Relaxed structures: Ti3AuH3

In Ti3AuH3, one Ti atom in 12 was replaced by Mo, W or Bi. All runs used one cell of 28 atoms, in which the atoms and the lattice relaxed.

Ti3AuH3 (Pm-3n), relaxed in r2SCAN+D3(BJ)-ATM:
{"group": "Pm-3n", "cell": {"a": 5.251}, "sites": [["Au", "2a", 0, 0, 0], ["H", "6c", 0, 0.5, 0.25], ["Ti", "6d", 0, 0.25, 0.5]]}

Mo substituting for Ti in Ti3AuH3 (Pm-3n), 1 in 12, relaxed in r2SCAN:
{"group": "I-42m", "cell": {"a": 7.446, "c": 10.541}, "sites": [["Au", "8i", 0.2479, 0.2479, 0.1295], ["H", "4c", 0, 0.5, 0], ["H", "4d", 0, 0.5, 0.25], ["H", "8i", 0.1252, 0.1252, 0.38], ["H", "8i", 0.1261, 0.1261, 0.8754], ["Mo", "2b", 0, 0, 0.5], ["Ti", "2a", 0, 0, 0], ["Ti", "4e", 0, 0, 0.2506], ["Ti", "16j", 0.1223, 0.3735, 0.3763]]}

Mo substituting for Ti in Ti3AuH3 (Pm-3n), 1 in 12, relaxed in PBEsol:
{"group": "I-42m", "cell": {"a": 7.39, "c": 10.469}, "sites": [["Au", "8i", 0.2482, 0.2482, 0.1284], ["H", "4c", 0, 0.5, 0], ["H", "4d", 0, 0.5, 0.25], ["H", "8i", 0.1251, 0.1251, 0.379], ["H", "8i", 0.1259, 0.1259, 0.8751], ["Mo", "2b", 0, 0, 0.5], ["Ti", "2a", 0, 0, 0], ["Ti", "4e", 0, 0, 0.2508], ["Ti", "16j", 0.1226, 0.3738, 0.3762]]}

Mo substituting for Ti in Ti3AuH3 (Pm-3n), 1 in 12, relaxed in r2SCAN+D3(BJ)-ATM:
{"group": "I-42m", "cell": {"a": 7.42, "c": 10.506}, "sites": [["Au", "8i", 0.2479, 0.2479, 0.1295], ["H", "4c", 0, 0.5, 0], ["H", "4d", 0, 0.5, 0.25], ["H", "8i", 0.1252, 0.1252, 0.3798], ["H", "8i", 0.1262, 0.1262, 0.8755], ["Mo", "2b", 0, 0, 0.5], ["Ti", "2a", 0, 0, 0], ["Ti", "4e", 0, 0, 0.2504], ["Ti", "16j", 0.1222, 0.3735, 0.3763]]}

W substituting for Ti in Ti3AuH3 (Pm-3n), 1 in 12, relaxed in r2SCAN:
{"group": "I-42m", "cell": {"a": 7.441, "c": 10.545}, "sites": [["Au", "8i", 0.2482, 0.2482, 0.1294], ["H", "4c", 0, 0.5, 0], ["H", "4d", 0, 0.5, 0.25], ["H", "8i", 0.1238, 0.1238, 0.3791], ["H", "8i", 0.1269, 0.1269, 0.8762], ["Ti", "2a", 0, 0, 0], ["Ti", "4e", 0, 0, 0.249], ["Ti", "16j", 0.1217, 0.3729, 0.3766], ["W", "2b", 0, 0, 0.5]]}

W substituting for Ti in Ti3AuH3 (Pm-3n), 1 in 12, relaxed in PBEsol:
{"group": "I-42m", "cell": {"a": 7.387, "c": 10.475}, "sites": [["Au", "8i", 0.2486, 0.2486, 0.1282], ["H", "4c", 0, 0.5, 0], ["H", "4d", 0, 0.5, 0.25], ["H", "8i", 0.1241, 0.1241, 0.3776], ["H", "8i", 0.1267, 0.1267, 0.876], ["Ti", "2a", 0, 0, 0], ["Ti", "4e", 0, 0, 0.249], ["Ti", "16j", 0.122, 0.3732, 0.3765], ["W", "2b", 0, 0, 0.5]]}

W substituting for Ti in Ti3AuH3 (Pm-3n), 1 in 12, relaxed in r2SCAN+D3(BJ)-ATM:
{"group": "I-42m", "cell": {"a": 7.416, "c": 10.509}, "sites": [["Au", "8i", 0.2482, 0.2482, 0.1293], ["H", "4c", 0, 0.5, 0], ["H", "4d", 0, 0.5, 0.25], ["H", "8i", 0.1239, 0.1239, 0.3789], ["H", "8i", 0.127, 0.127, 0.8763], ["Ti", "2a", 0, 0, 0], ["Ti", "4e", 0, 0, 0.2487], ["Ti", "16j", 0.1215, 0.3728, 0.3765], ["W", "2b", 0, 0, 0.5]]}

Bi substituting for Ti in Ti3AuH3 (Pm-3n), 1 in 12, relaxed in r2SCAN:
{"group": "I-42m", "cell": {"a": 7.552, "c": 10.707}, "sites": [["Au", "8i", 0.2432, 0.2432, 0.1144], ["Bi", "2b", 0, 0, 0.5], ["H", "4c", 0, 0.5, 0], ["H", "4d", 0, 0.5, 0.25], ["H", "8i", 0.1236, 0.1236, 0.8724], ["H", "8i", 0.1658, 0.1658, 0.2977], ["Ti", "2a", 0, 0, 0], ["Ti", "4e", 0, 0, 0.2494], ["Ti", "16j", 0.1211, 0.3744, 0.8748]]}

Bi substituting for Ti in Ti3AuH3 (Pm-3n), 1 in 12, relaxed in PBEsol:
{"group": "I-42m", "cell": {"a": 7.496, "c": 10.623}, "sites": [["Au", "8i", 0.243, 0.243, 0.1154], ["Bi", "2b", 0, 0, 0.5], ["H", "4c", 0, 0.5, 0], ["H", "4d", 0, 0.5, 0.25], ["H", "8i", 0.124, 0.124, 0.8731], ["H", "8i", 0.1666, 0.1666, 0.2943], ["Ti", "2a", 0, 0, 0], ["Ti", "4e", 0, 0, 0.249], ["Ti", "16j", 0.1219, 0.3747, 0.8751]]}

Bi substituting for Ti in Ti3AuH3 (Pm-3n), 1 in 12, relaxed in r2SCAN+D3(BJ)-ATM:
{"group": "I-42m", "cell": {"a": 7.524, "c": 10.669}, "sites": [["Au", "8i", 0.2433, 0.2433, 0.1149], ["Bi", "2b", 0, 0, 0.5], ["H", "4c", 0, 0.5, 0], ["H", "4d", 0, 0.5, 0.25], ["H", "8i", 0.1237, 0.1237, 0.8726], ["H", "8i", 0.1659, 0.1659, 0.2971], ["Ti", "2a", 0, 0, 0], ["Ti", "4e", 0, 0, 0.2491], ["Ti", "16j", 0.1215, 0.3746, 0.8749]]}
